Pb8Cd2SeS5Te4 (Cm)

Pb8Cd2SeS5Te4 was built from Pb4SnSe3Te2 (R-3m; itself made from Pb4SnSe5 by substitution) by replacing Sn by Cd, then replacing 83.3% of the Se by S in an ordered pattern.

The geometry is from HSE06 (our DFT code, 420 eV cutoff) under symmetry constraints. Values from r2SCAN (our DFT code) follow a separate relaxation.

Computing times, on virtual CPUs of a shared AMD EPYC server
Method | k-points | One run
HSE06 (our DFT code) | 5×3×5 | 5.7 min on 12 CPUs
r2SCAN (our DFT code) | 5×3×5 | 3.9 min on 2 CPUs
r2SCAN+rVV10 (our DFT code) | 5×3×5 | 94 s on 8 CPUs
HSE12 (our DFT code) | 3×2×3 | 1.9 min on 4 CPUs
One run is the wall time to compute the 20-atom cell from scratch, at fixed geometry with those k-points, plus any analysis of its bands, orbitals and charges, which differs between methods.

Spin-orbit coupling is left out of the properties listed below, though the crystal holds Pb and Te. The formation energy's elemental references include the S8 molecule.

data_Pb8Cd2SeS5Te4
_symmetry_space_group_name_H-M 'Cm'
_symmetry_Int_Tables_number 8
_cell_length_a 35.625
_cell_length_b 4.257
_cell_length_c 7.618
_cell_angle_alpha 90
_cell_angle_beta 92.94
_cell_angle_gamma 90
loop_
_atom_site_label
_atom_site_fract_x
_atom_site_fract_y
_atom_site_fract_z
S1 0.5447 0 0.891
S2 0.044 0 0.3781
S3 0.7519 0 0.2629
S4 0.2524 0 0.7605
S5 0.4618 0 0.1338
Se1 0.9625 0 0.6368
Cd1 0.9974 0 0.9754
Cd2 0.497 0 0.4479
Te1 0.1478 0 0.0677
Te2 0.6473 0 0.5726
Te3 0.8545 0 0.9472
Te4 0.3557 0 0.4463
Pb1 0.9087 0 0.2816
Pb2 0.4085 0 0.785
Pb3 0.2949 0 0.0975
Pb4 0.7949 0 0.5966
Pb5 0.7013 0 0.9042
Pb6 0.2006 0 0.4052
Pb7 0.0861 0 0.7053
Pb8 0.588 0 0.2043

At 0 K, the machine-learned potential SevenNet-0 finds it unstable, with imaginary vibration at the zone centre (down to 27i cm⁻¹).

Band gap (eV): HSE06 gives 1.14, r2SCAN gives 0.94
Formation energy (eV/atom): HSE06 gives −0.500, r2SCAN gives −0.576
Volume per atom (Å³): HSE06 gives 28.85, r2SCAN gives 28.74
Harmonic-mean electron mass (m_e): r2SCAN gives 0.230

PBEsol in our DFT code disagrees on the band gap, giving 0.51 eV. Local-orbital PBEsol in the program CP2K disagrees on the band gap, giving 0.55 eV.